Relaxed structures: CoV

Films of CoV with (10-10) faces were cut to different thicknesses. Each has the bulk's composition, and bare surfaces. The in-plane lattice was held at the bulk's, and all atoms relaxed.

CoV (P63/mmc), spin-polarized, relaxed in PBEsol:
{"group": "P6_3/mmc", "cell": {"a": 4.694, "c": 7.249}, "sites": [["Co", "6h", 0.1744, 0.3487, 0.75], ["V", "2a", 0, 0, 0], ["V", "4f", "1/3", "2/3", 0.0703]]}

CoV (P63/mmc), spin-polarized, relaxed in r2SCAN (doubtful):
{"group": "P6_3/mmc", "cell": {"a": 4.722, "c": 7.292}, "sites": [["Co", "6h", 0.1743, 0.3485, 0.75], ["V", "2a", 0, 0, 0], ["V", "4f", "1/3", "2/3", 0.0721]]}

The (10-10) surface of CoV (P63/mmc), 4.1 Å film, spin-polarized, relaxed in PBEsol:
12
Lattice="4.6939 0 0 0 7.2488 0 0 0 15.8353" pbc="T T F"
Co 2.347 1.812 6.573
V 0 0.415 6.894
V 0 3.209 6.894
Co 1.134 5.437 7.179
Co 3.56 5.437 7.179
V 2.347 0 7.918
V 2.347 3.624 7.918
Co 1.134 1.812 8.656
Co 3.56 1.812 8.656
V 0 4.039 8.941
V 0 6.834 8.941
Co 2.347 5.437 9.262

The (10-10) surface of CoV (P63/mmc), 4.1 Å film, spin-polarized, relaxed in r2SCAN (doubtful):
12
Lattice="4.7224 0 0 0 7.2922 0 0 0 15.8353" pbc="T T F"
Co 2.361 1.823 6.407
V 0 0.553 6.858
V 0 3.093 6.858
Co 1.163 5.469 7.041
Co 3.559 5.469 7.041
V 2.361 0 7.918
V 2.361 3.646 7.918
Co 1.163 1.823 8.794
Co 3.559 1.823 8.794
V 0 4.199 8.977
V 0 6.739 8.977
Co 2.361 5.469 9.429

The (10-10) surface of CoV (P63/mmc), 8.1 Å film, spin-polarized, relaxed in PBEsol:
24
Lattice="4.6939 0 0 0 7.2488 0 0 0 19.9003" pbc="T T F"
Co 2.347 1.812 6.483
V 0 0.488 6.831
V 0 3.137 6.831
Co 1.091 5.437 7.264
Co 3.603 5.437 7.264
V 2.347 3.632 7.864
V 2.347 7.241 7.864
Co 1.138 1.812 8.634
Co 3.556 1.812 8.634
V 0 4.102 9.286
Co 2.347 5.437 9.317
V 0 6.771 9.286
V 2.347 0.478 10.615
Co 0 1.812 10.583
V 2.347 3.147 10.615
Co 1.209 5.437 11.266
Co 3.485 5.437 11.266
V 0 0.008 12.036
V 0 3.617 12.036
Co 1.256 1.812 12.637
Co 3.438 1.812 12.637
V 2.347 4.112 13.069
V 2.347 6.761 13.069
Co 0 5.437 13.417

The (10-10) surface of CoV (P63/mmc), 8.1 Å film, spin-polarized, relaxed in r2SCAN (doubtful):
24
Lattice="4.7224 0 0 0 7.2922 0 0 0 19.9003" pbc="T T F"
Co 2.361 1.823 6.299
V 0 0.462 6.767
V 0 3.184 6.767
Co 1.107 5.469 7.198
Co 3.615 5.469 7.198
V 2.361 0.037 7.841
V 2.361 3.609 7.841
Co 1.137 1.823 8.627
Co 3.586 1.823 8.627
V 0 4.144 9.268
Co 2.361 5.469 9.293
V 0 6.794 9.268
V 2.361 0.498 10.633
Co 0 1.823 10.607
V 2.361 3.148 10.633
Co 1.225 5.469 11.273
Co 3.498 5.469 11.273
V 0 3.683 12.059
V 0 7.255 12.059
Co 1.254 1.823 12.703
Co 3.468 1.823 12.703
V 2.361 4.108 13.133
V 2.361 6.831 13.133
Co 0 5.469 13.602

The (10-10) surface of CoV (P63/mmc), 12.2 Å film, spin-polarized, relaxed in PBEsol:
36
Lattice="4.6939 0 0 0 7.2488 0 0 0 23.9654" pbc="T T F"
Co 2.347 1.812 6.474
V 0 0.485 6.829
V 0 3.14 6.829
Co 1.093 5.437 7.257
Co 3.601 5.437 7.257
V 2.347 3.629 7.877
V 2.347 7.244 7.877
Co 1.138 1.812 8.63
Co 3.556 1.812 8.63
V 0 4.123 9.299
Co 2.347 5.437 9.313
V 0 6.75 9.299
V 2.347 0.494 10.637
Co 0 1.812 10.565
V 2.347 3.13 10.637
Co 1.229 5.437 11.273
Co 3.465 5.437 11.273
V 0 0 11.983
V 0 3.624 11.983
Co 1.229 1.812 12.693
Co 3.465 1.812 12.693
V 2.347 4.119 13.328
V 2.347 6.754 13.328
Co 0 5.437 13.4
V 0 0.498 14.667
Co 2.347 1.812 14.652
V 0 3.126 14.667
Co 1.138 5.437 15.335
Co 3.556 5.437 15.335
V 2.347 0.005 16.088
V 2.347 3.62 16.088
Co 1.093 1.812 16.708
Co 3.601 1.812 16.708
V 0 4.109 17.136
V 0 6.764 17.136
Co 2.347 5.437 17.491

The (10-10) surface of CoV (P63/mmc), 12.2 Å film, spin-polarized, relaxed in r2SCAN (doubtful):
36
Lattice="4.7224 0 0 0 7.2922 0 0 0 23.9654" pbc="T T F"
Co 2.361 1.823 6.274
V 0 0.465 6.764
V 0 3.181 6.764
Co 1.111 5.469 7.162
Co 3.612 5.469 7.162
V 2.361 0.04 7.857
V 2.361 3.606 7.857
Co 1.142 1.823 8.61
Co 3.58 1.823 8.61
V 0 4.162 9.267
Co 2.361 5.469 9.278
V 0 6.777 9.267
V 2.361 0.509 10.65
Co 0 1.823 10.556
V 2.361 3.138 10.65
Co 1.236 5.469 11.261
Co 3.487 5.469 11.261
V 0 0 11.983
V 0 3.646 11.983
Co 1.236 1.823 12.704
Co 3.487 1.823 12.704
V 2.361 4.155 13.316
V 2.361 6.784 13.316
Co 0 5.469 13.409
V 0 0.515 14.698
Co 2.361 1.823 14.688
V 0 3.131 14.698
Co 1.142 5.469 15.356
Co 3.58 5.469 15.356
V 2.361 3.686 16.109
V 2.361 7.252 16.109
Co 1.111 1.823 16.804
Co 3.612 1.823 16.804
V 0 4.111 17.202
V 0 6.828 17.202
Co 2.361 5.469 17.691
